YNbCu2Si4 (P4mm)

YNbCu2Si4 was modelled from YTaCu2Si4 (P4mm; itself made from HfCuSi2 by substitution) by replacing Ta by Nb.

How was it computed?
We optimised the atoms and lattice with plane-wave PBEsol in VASP, keeping the symmetry. For comparison we relaxed it with the machine-learned potential PET-MAD-S 1.6.

Computing times, on virtual CPUs of a shared server
Method | k-points | One run
PBEsol (VASP) | 11×11×4 | 4.9 min on 1 CPU
LAK (VASP) | 11×11×4 | 12 min on 2 CPUs
PET-MAD-S 1.6 | n/a | under 1 s on 1 CPU
One run is the wall time to compute the 8-atom cell from scratch, at fixed geometry with those k-points, plus any analysis of its bands, orbitals and charges, which differs between methods.

The density of states is a broadened average over interpolated bands, and can be 20% or more from the value at the Fermi level itself.

Where are the atoms?
data_YNbCu2Si4
_symmetry_space_group_name_H-M 'P4mm'
_symmetry_Int_Tables_number 99
_cell_length_a 3.632
_cell_length_b 3.632
_cell_length_c 9.387
_cell_angle_alpha 90
_cell_angle_beta 90
_cell_angle_gamma 90
loop_
_atom_site_label
_atom_site_fract_x
_atom_site_fract_y
_atom_site_fract_z
Si1 0 0.5 0.5265
Si2 0.5 0.5 0.8159
Si3 0 0 0.1416
Cu1 0 0.5 0.9853
Y1 0.5 0.5 0.2777
Nb1 0 0 0.7413

What is known of its stability?
At 0 K, PET-MAD-S 1.6 finds no imaginary vibration in a supercell of 32 atoms.

What does the calculation predict?
Property | Method and value
Formation energy (eV/atom) | PBEsol gives −0.480, PET-MAD-S 1.6 gives −0.422
Volume per atom (Å³) | PBEsol gives 15.48, PET-MAD-S 1.6 gives 15.76
Bulk modulus (GPa) | PET-MAD-S 1.6 gives 119
Density of states at E_F (states/eV per atom) | PBEsol gives 0.30

It has no band gap in PBEsol, and the states at the Fermi level are mainly Nb d, Si p and Y d.